Relaxed structures: AlCu

Films of AlCu with (110) faces were cut to different thicknesses. Each has the bulk's composition, and bare surfaces. The in-plane lattice was held at the bulk's, and all atoms relaxed.

The (110) surface of AlCu (P4/mmm), 3.9 Å film, relaxed in PBEsol (Quantum ESPRESSO):
4
Lattice="3.3507 0 0 0 3.9379 0 0 0 14.9748" pbc="T T F"
Al 1.675 0 6.439
Cu 0 1.969 6.631
Cu 0 0 8.344
Al 1.675 1.969 8.535

The (110) surface of AlCu (P4/mmm), 7.9 Å film, relaxed in PBEsol (Quantum ESPRESSO):
8
Lattice="3.3507 0 0 0 3.9379 0 0 0 18.9243" pbc="T T F"
Al 1.675 0 6.401
Cu 0 1.969 6.6
Cu 0 0 8.462
Al 1.675 1.969 8.469
Al 1.675 0 10.455
Cu 0 1.969 10.463
Cu 0 0 12.324
Al 1.675 1.969 12.524

The (110) surface of AlCu (P4/mmm), 11.8 Å film, relaxed in PBEsol (Quantum ESPRESSO):
12
Lattice="3.3507 0 0 0 3.9379 0 0 0 22.8739" pbc="T T F"
Al 1.675 0 6.389
Cu 0 1.969 6.617
Cu 0 0 8.482
Al 1.675 1.969 8.473
Al 1.675 0 10.452
Cu 0 1.969 10.465
Cu 0 0 12.409
Al 1.675 1.969 12.422
Al 1.675 0 14.401
Cu 0 1.969 14.392
Cu 0 0 16.257
Al 1.675 1.969 16.485

The (110) surface of AlCu (P4/mmm), 15.8 Å film, relaxed in PBEsol (Quantum ESPRESSO):
16
Lattice="3.3507 0 0 0 3.9379 0 0 0 26.8234" pbc="T T F"
Al 1.675 0 6.36
Cu 0 1.969 6.582
Al 1.675 1.969 8.447
Cu 0 0 8.465
Al 1.675 0 10.44
Cu 0 1.969 10.456
Cu 0 0 12.425
Al 1.675 1.969 12.425
Al 1.675 0 14.398
Cu 0 1.969 14.398
Cu 0 0 16.367
Al 1.675 1.969 16.384
Al 1.675 0 18.376
Cu 0 1.969 18.358
Cu 0 0 20.241
Al 1.675 1.969 20.463
